Relaxed structures: InAlPAs

Biaxial strain was applied to InAlPAs in the (0001) plane. Positive strain is tensile. Indices refer to the conventional cell of the ordered crystal (P3m1). The atoms and the rest of the lattice relaxed, so that the only stress is the imposed one.

InAlPAs (P3m1), relaxed in AM05 (VASP):
{"group": "P3m1", "cell": {"a": 4.085, "c": 6.7}, "sites": [["Al", "1a", 0, 0, 0.5062], ["As", "1c", "2/3", "1/3", 0.3886], ["In", "1c", "2/3", "1/3", 0.995], ["P", "1a", 0, 0, 0.8602]]}

InAlPAs (P3m1), relaxed in PBE+D3(BJ) (CP2K):
{"group": "P3m1", "cell": {"a": 4.086, "c": 6.721}, "sites": [["Al", "1a", 0, 0, 0.5063], ["As", "1c", "2/3", "1/3", 0.3899], ["In", "1c", "2/3", "1/3", 0.9959], ["P", "1a", 0, 0, 0.8579]]}

InAlPAs (P3m1), -0.75% biaxial strain in the (0001) plane, relaxed in PBEsol (Quantum ESPRESSO):
{"group": "P3m1", "cell": {"a": 4.045, "c": 6.718}, "sites": [["Al", "1a", 0, 0, 0.5069], ["As", "1c", "2/3", "1/3", 0.3877], ["In", "1c", "2/3", "1/3", 0.9964], ["P", "1a", 0, 0, 0.8589]]}

InAlPAs (P3m1), -0.75% biaxial strain in the (0001) plane, relaxed in AM05 (VASP):
{"group": "P3m1", "cell": {"a": 4.054, "c": 6.726}, "sites": [["Al", "1a", 0, 0, 0.5069], ["As", "1c", "2/3", "1/3", 0.3877], ["In", "1c", "2/3", "1/3", 0.9961], ["P", "1a", 0, 0, 0.8592]]}

InAlPAs (P3m1), -0.75% biaxial strain in the (0001) plane, relaxed in PBE+D3(BJ) (CP2K):
{"group": "P3m1", "cell": {"a": 4.055, "c": 6.747}, "sites": [["Al", "1a", 0, 0, 0.507], ["As", "1c", "2/3", "1/3", 0.389], ["In", "1c", "2/3", "1/3", 0.9971], ["P", "1a", 0, 0, 0.8569]]}

InAlPAs (P3m1), +0.75% biaxial strain in the (0001) plane, relaxed in PBEsol (Quantum ESPRESSO):
{"group": "P3m1", "cell": {"a": 4.106, "c": 6.666}, "sites": [["Al", "1a", 0, 0, 0.5055], ["As", "1c", "2/3", "1/3", 0.3895], ["In", "1c", "2/3", "1/3", 0.9941], ["P", "1a", 0, 0, 0.8609]]}

InAlPAs (P3m1), +0.75% biaxial strain in the (0001) plane, relaxed in AM05 (VASP):
{"group": "P3m1", "cell": {"a": 4.115, "c": 6.676}, "sites": [["Al", "1a", 0, 0, 0.5056], ["As", "1c", "2/3", "1/3", 0.3895], ["In", "1c", "2/3", "1/3", 0.9939], ["P", "1a", 0, 0, 0.8611]]}

InAlPAs (P3m1), +0.75% biaxial strain in the (0001) plane, relaxed in PBE+D3(BJ) (CP2K):
{"group": "P3m1", "cell": {"a": 4.116, "c": 6.696}, "sites": [["Al", "1a", 0, 0, 0.5057], ["As", "1c", "2/3", "1/3", 0.3907], ["In", "1c", "2/3", "1/3", 0.9946], ["P", "1a", 0, 0, 0.8589]]}

InAlPAs (P3m1), +1.5% biaxial strain in the (0001) plane, relaxed in PBEsol (Quantum ESPRESSO):
{"group": "P3m1", "cell": {"a": 4.137, "c": 6.642}, "sites": [["Al", "1a", 0, 0, 0.5049], ["As", "1c", "2/3", "1/3", 0.3903], ["In", "1c", "2/3", "1/3", 0.993], ["P", "1a", 0, 0, 0.8618]]}

InAlPAs (P3m1), +1.5% biaxial strain in the (0001) plane, relaxed in AM05 (VASP):
{"group": "P3m1", "cell": {"a": 4.146, "c": 6.652}, "sites": [["Al", "1a", 0, 0, 0.505], ["As", "1c", "2/3", "1/3", 0.3903], ["In", "1c", "2/3", "1/3", 0.9928], ["P", "1a", 0, 0, 0.862]]}

InAlPAs (P3m1), +1.5% biaxial strain in the (0001) plane, relaxed in PBE+D3(BJ) (CP2K):
{"group": "P3m1", "cell": {"a": 4.147, "c": 6.672}, "sites": [["Al", "1a", 0, 0, 0.5051], ["As", "1c", "2/3", "1/3", 0.3916], ["In", "1c", "2/3", "1/3", 0.9934], ["P", "1a", 0, 0, 0.8599]]}

InAlPAs (P3m1), +1.5% biaxial strain in the (0001) plane, other dimensions held, relaxed in PBEsol (Quantum ESPRESSO):
{"group": "P3m1", "cell": {"a": 4.137, "c": 6.692}, "sites": [["Al", "1a", 0, 0, 0.5056], ["As", "1c", "2/3", "1/3", 0.3897], ["In", "1c", "2/3", "1/3", 0.9935], ["P", "1a", 0, 0, 0.8612]]}

InAlPAs (P3m1), +1.5% biaxial strain in the (0001) plane, other dimensions held, relaxed in AM05 (VASP):
{"group": "P3m1", "cell": {"a": 4.146, "c": 6.7}, "sites": [["Al", "1a", 0, 0, 0.5056], ["As", "1c", "2/3", "1/3", 0.3897], ["In", "1c", "2/3", "1/3", 0.9933], ["P", "1a", 0, 0, 0.8614]]}

InAlPAs (P3m1), +1.5% biaxial strain in the (0001) plane, other dimensions held, relaxed in PBE+D3(BJ) (CP2K):
{"group": "P3m1", "cell": {"a": 4.147, "c": 6.721}, "sites": [["Al", "1a", 0, 0, 0.5058], ["As", "1c", "2/3", "1/3", 0.3909], ["In", "1c", "2/3", "1/3", 0.994], ["P", "1a", 0, 0, 0.8593]]}
